Relaxed structures: Nb3CN2

Biaxial strain was applied to Nb3CN2 in the (001) plane. Positive strain is tensile. Indices refer to the conventional cell of the ordered crystal (Pmmn). On the cubic axes of the simpler crystal in which C and N aren't told apart, (001) is of the type {110}. The atoms and the rest of the lattice relaxed, so that the only stress is the imposed one.

Nb3CN2 (Pmmn), unstable to distortion according to a learned potential, relaxed in SCAN (VASP):
{"group": "Pmmn", "origin": 2, "cell": {"a": 3.152, "b": 4.443, "c": 9.551}, "sites": [["C", "2a", 0.25, 0.25, 0.4159], ["N", "2a", 0.25, 0.25, 0.0918], ["N", "2a", 0.25, 0.25, 0.7551], ["Nb", "2b", 0.25, 0.75, 0.0709], ["Nb", "2b", 0.25, 0.75, 0.4233], ["Nb", "2b", 0.25, 0.75, 0.7416]]}

Nb3CN2 (Pmmn), -1% biaxial strain in the (001) plane, relaxed in PBE (Quantum ESPRESSO):
{"group": "Pmmn", "origin": 2, "cell": {"a": 3.108, "b": 4.384, "c": 9.558}, "sites": [["C", "2a", 0.25, 0.25, 0.4156], ["N", "2a", 0.25, 0.25, 0.09], ["N", "2a", 0.25, 0.25, 0.7539], ["Nb", "2b", 0.25, 0.75, 0.0729], ["Nb", "2b", 0.25, 0.75, 0.422], ["Nb", "2b", 0.25, 0.75, 0.7443]]}

Nb3CN2 (Pmmn), -2% biaxial strain in the (001) plane, relaxed in PBE (Quantum ESPRESSO):
{"group": "Pmmn", "origin": 2, "cell": {"a": 3.076, "b": 4.34, "c": 9.651}, "sites": [["C", "2a", 0.25, 0.25, 0.4156], ["N", "2a", 0.25, 0.25, 0.0914], ["N", "2a", 0.25, 0.25, 0.7535], ["Nb", "2b", 0.25, 0.75, 0.0718], ["Nb", "2b", 0.25, 0.75, 0.4227], ["Nb", "2b", 0.25, 0.75, 0.7436]]}

Nb3CN2 (Pmmn), -3% biaxial strain in the (001) plane, relaxed in PBE (Quantum ESPRESSO):
{"group": "Pmmn", "origin": 2, "cell": {"a": 3.045, "b": 4.296, "c": 9.754}, "sites": [["C", "2a", 0.25, 0.25, 0.4159], ["N", "2a", 0.25, 0.25, 0.0924], ["N", "2a", 0.25, 0.25, 0.7533], ["Nb", "2b", 0.25, 0.75, 0.0713], ["Nb", "2b", 0.25, 0.75, 0.4236], ["Nb", "2b", 0.25, 0.75, 0.7424]]}

Nb3CN2 (Pmmn), -3% biaxial strain in the (001) plane, relaxed in SCAN (VASP):
{"group": "Pmmn", "origin": 2, "cell": {"a": 3.057, "b": 4.309, "c": 9.859}, "sites": [["C", "2a", 0.25, 0.25, 0.4157], ["N", "2a", 0.25, 0.25, 0.0952], ["N", "2a", 0.25, 0.25, 0.7537], ["Nb", "2b", 0.25, 0.75, 0.0693], ["Nb", "2b", 0.25, 0.75, 0.4257], ["Nb", "2b", 0.25, 0.75, 0.7397]]}

Nb3CN2 (Pmmn), -3% biaxial strain in the (001) plane, other dimensions held, relaxed in PBE (Quantum ESPRESSO):
{"group": "Pmmn", "origin": 2, "cell": {"a": 3.045, "b": 4.296, "c": 9.473}, "sites": [["C", "2a", 0.25, 0.25, 0.4158], ["N", "2a", 0.25, 0.25, 0.0903], ["N", "2a", 0.25, 0.25, 0.7535], ["Nb", "2b", 0.25, 0.75, 0.0735], ["Nb", "2b", 0.25, 0.75, 0.4211], ["Nb", "2b", 0.25, 0.75, 0.745]]}
